Relaxed structures: Co5Ni2SiGe3

Hydrostatic pressure was applied to Co5Ni2SiGe3. The atoms and the lattice relaxed at each pressure.

Co5Ni2SiGe3 (P-6m2), at 3 GPa, spin-polarized, relaxed in PBEsol (VASP):
{"group": "P-6m2", "cell": {"a": 3.868, "c": 9.7}, "sites": [["Co", "1d", "1/3", "2/3", 0.5], ["Co", "2i", "2/3", "1/3", 0.1191], ["Co", "2i", "2/3", "1/3", 0.3773], ["Ge", "1a", 0, 0, 0], ["Ge", "2h", "1/3", "2/3", 0.2464], ["Ni", "2g", 0, 0, 0.2501], ["Si", "1b", 0, 0, 0.5]]}

Co5Ni2SiGe3 (P-6m2), at 6 GPa, spin-polarized, relaxed in PBEsol (VASP):
{"group": "P-6m2", "cell": {"a": 3.852, "c": 9.649}, "sites": [["Co", "1d", "1/3", "2/3", 0.5], ["Co", "2i", "2/3", "1/3", 0.1194], ["Co", "2i", "2/3", "1/3", 0.3773], ["Ge", "1a", 0, 0, 0], ["Ge", "2h", "1/3", "2/3", 0.2451], ["Ni", "2g", 0, 0, 0.2506], ["Si", "1b", 0, 0, 0.5]]}

Co5Ni2SiGe3 (P-6m2), at 9 GPa, spin-polarized, relaxed in PBEsol (VASP):
{"group": "P-6m2", "cell": {"a": 3.837, "c": 9.603}, "sites": [["Co", "1d", "1/3", "2/3", 0.5], ["Co", "2i", "2/3", "1/3", 0.1196], ["Co", "2i", "2/3", "1/3", 0.3774], ["Ge", "1a", 0, 0, 0], ["Ge", "2h", "1/3", "2/3", 0.2439], ["Ni", "2g", 0, 0, 0.2511], ["Si", "1b", 0, 0, 0.5]]}

Co5Ni2SiGe3 (P-6m2), at 12 GPa, spin-polarized, relaxed in PBEsol (VASP):
{"group": "P-6m2", "cell": {"a": 3.822, "c": 9.56}, "sites": [["Co", "1d", "1/3", "2/3", 0.5], ["Co", "2i", "2/3", "1/3", 0.1198], ["Co", "2i", "2/3", "1/3", 0.3774], ["Ge", "1a", 0, 0, 0], ["Ge", "2h", "1/3", "2/3", 0.2427], ["Ni", "2g", 0, 0, 0.2515], ["Si", "1b", 0, 0, 0.5]]}
